Crystal record: KGdGeS4 (P21)

The starting structure is Materials Project mp-1104447.

Method
VASP relaxed the atoms and the lattice in PBE+U, with PBE PAW potentials (S, K_sv, Ge_d, Gd), a 520 eV cutoff, Gaussian smearing of 0.05 eV, U = 6 eV on Gd f and 4×4×3 k-points along the computed cell's own vectors. The spins are collinear and spin–orbit coupling is left out, so no moment has an orbital part. An atom's moment is the part within a sphere round it, so the atoms' moments needn't add up to the cell's. In a test, a search of spin orders like the one below ended with antiparallel spins for three in four known antiferromagnets, and with parallel ones for seven in eight ferromagnets.

Computing times, on virtual CPUs of a shared Intel Xeon server
Method | k-points | Work | Runs | Total CPU time
PBE+U (VASP) | 4×4×3 | 1 cell of 14 atoms, relaxed | 5 | 10 h
A total includes any relaxation, mostly from another method's geometry, and further runs for band edges, spin states, other properties or references, whose cells and meshes can differ.

The PBE+U formation energy is against the pure elements, each relaxed by the same method. It includes the fitted corrections of Wang et al. (2021) that the Materials Project uses: −0.503 eV for each S. In a test on known compounds, such values lay typically 0.05 eV per atom from measured enthalpies, and over 0.18 in one case of ten. It doesn't show whether the crystal is stable against other compounds.

Structure
The crystal is monoclinic (P21). Its 14-atom cell in JSON:
{"lattice_angstrom": [[6.5999, 0.0, -0.0125], [0.0, 6.758, 0.0], [-2.5741, 0.0, 8.3922]], "species": ["S", "S", "S", "S", "S", "S", "S", "S", "K", "K", "Ge", "Ge", "Gd", "Gd"], "fractional": [[0.4317, 0.4044, 0.5717], [0.5683, 0.9044, 0.4283], [0.5705, 0.9722, 0.8326], [0.4295, 0.4722, 0.1674], [0.9777, 0.2439, 0.7002], [0.0223, 0.7439, 0.2998], [0.9772, 0.238, 0.2798], [0.0228, 0.738, 0.7202], [0.731, 0.4919, 0.934], [0.269, 0.9919, 0.066], [0.774, 0.9738, 0.6739], [0.226, 0.4738, 0.3261], [0.7717, 0.5088, 0.449], [0.2283, 0.0088, 0.551]]}

Spin moments in μB, in the same order of atoms:
PBE+U: −0.02 −0.02 −0.01 −0.01 −0.02 −0.02 −0.02 −0.02 0.00 0.00 0.00 0.00 6.87 6.87

Results
Net spin moment of the 14-atom cell: PBE+U gives 14.00 μB
Formation energy: PBE+U gives −1.534 eV/atom
Volume: PBE+U gives 26.72 Å³ per atom

In PBE+U the state given has parallel spins, and a gap at the computed k-points. Its spins started with sizes of 7 μB on Gd. The crystal was first relaxed from a start with parallel spins, and two other patterns of signs were then tried at that geometry. The first state is the one given. The nearest other had antiparallel spins that cancel, and lay within 1 meV per atom of Gd of it, above or below. So small a difference leaves the true order open. The relaxation kept the symmetry of the atoms and their starting spins. Any distortions of under 0.02 Å were then averaged out.